MnCoNiF6 (P42nm)

The starting structure is that of LiMnVF6 (P42nm), with V replaced by Ni, and Li replaced by Co.

VASP relaxed the atoms and the lattice in PBE+U, with PBE PAW potentials (F, Mn_pv, Co, Ni_pv), a 520 eV cutoff, Gaussian smearing of 0.05 eV, U = 3.9 eV on Mn d, U = 3.32 eV on Co d, U = 6.2 eV on Ni d and 5×5×3 k-points along the computed cell's own vectors. r2SCAN was run once at that geometry, with no U, from the same starting spins. The spins are collinear and spin–orbit coupling is left out, so no moment has an orbital part. An atom's moment is the part within a sphere round it, so the atoms' moments needn't add up to the cell's. In a test, such moments on V to Ni lay typically 0.2 to 0.4 μB from measured ordered moments. In a test, a search of spin orders like the one below ended with antiparallel spins for three in four known antiferromagnets, and with parallel ones for seven in eight ferromagnets.

Computing times, on virtual CPUs of a shared Intel Xeon server
Method | k-points | Work | Runs | Total CPU time
PBE+U (VASP) | 5×5×3 | 1 cell of 18 atoms, relaxed | 6 | 3.5 h
r2SCAN (VASP) | 5×5×3 | 1 cell of 18 atoms, fixed geometry | 1 | 3.2 h
A total includes any relaxation, mostly from another method's geometry, and further runs for band edges, spin states, other properties or references, whose cells and meshes can differ.

The PBE+U formation energy is against the pure elements, each relaxed by the same method but with no U on Mn, Co or Ni. It includes the fitted corrections of Wang et al. (2021) that the Materials Project uses: −0.462 eV for each F, −1.668 eV for each Mn, −1.638 eV for each Co and −2.541 eV for each Ni. In a test on known compounds, such values lay typically 0.05 eV per atom from measured enthalpies, and over 0.18 in one case of ten. It doesn't show whether the crystal is stable against other compounds.

The crystal is tetragonal (P42nm). Its 18-atom cell in extended XYZ format, in Å:
18
Lattice="4.8144 0 0 0 4.8144 0 0 0 9.6247" pbc="T T T"
F 0.908 3.907 4.828
F 3.907 0.908 4.828
F 3.315 3.315 0.016
F 1.499 1.499 0.016
F 0.958 3.856 7.953
F 3.856 0.958 7.953
F 3.366 3.366 3.141
F 1.449 1.449 3.141
F 3.844 0.971 1.643
F 0.971 3.844 1.643
F 1.437 1.437 6.455
F 3.378 3.378 6.455
Mn 2.407 2.407 4.812
Mn 0 0 9.625
Co 2.407 2.407 8.012
Co 0 0 3.199
Ni 2.407 2.407 1.602
Ni 0 0 6.414

Spin moments in μB, in the same order of atoms:
PBE+U: −0.03 −0.03 0.03 0.03 −0.01 −0.01 0.01 0.01 −0.02 −0.02 0.02 0.02 4.67 −4.67 2.79 −2.79 1.83 −1.83
r2SCAN: 0.04 0.04 −0.04 −0.04 0.02 0.02 −0.02 −0.02 0.02 0.02 −0.02 −0.02 −4.61 4.61 −2.75 2.75 −1.75 1.75

Net spin moment of the 18-atom cell: PBE+U gives 0.00 μB, r2SCAN gives 0.01 μB
Formation energy: PBE+U gives −2.563 eV/atom
Volume: PBE+U gives 12.39 Å³ per atom

In PBE+U the state given has antiparallel spins that cancel, and a gap at the computed k-points. Its spins started with sizes of 5 μB on Mn, 4 μB on Co and 3 μB on Ni. The crystal was first relaxed from a start with parallel spins, and two other patterns of signs were then tried at that geometry. The lower lay 20 meV per atom of Co, Mn or Ni below the first state, so it was relaxed in its turn and is the one given. The first had parallel spins, with a net moment of 20.00 μB for this cell. An order that wasn't tried may lie lower. The relaxation kept the symmetry of the atoms and their starting spins. Any distortions of under 0.02 Å were then averaged out.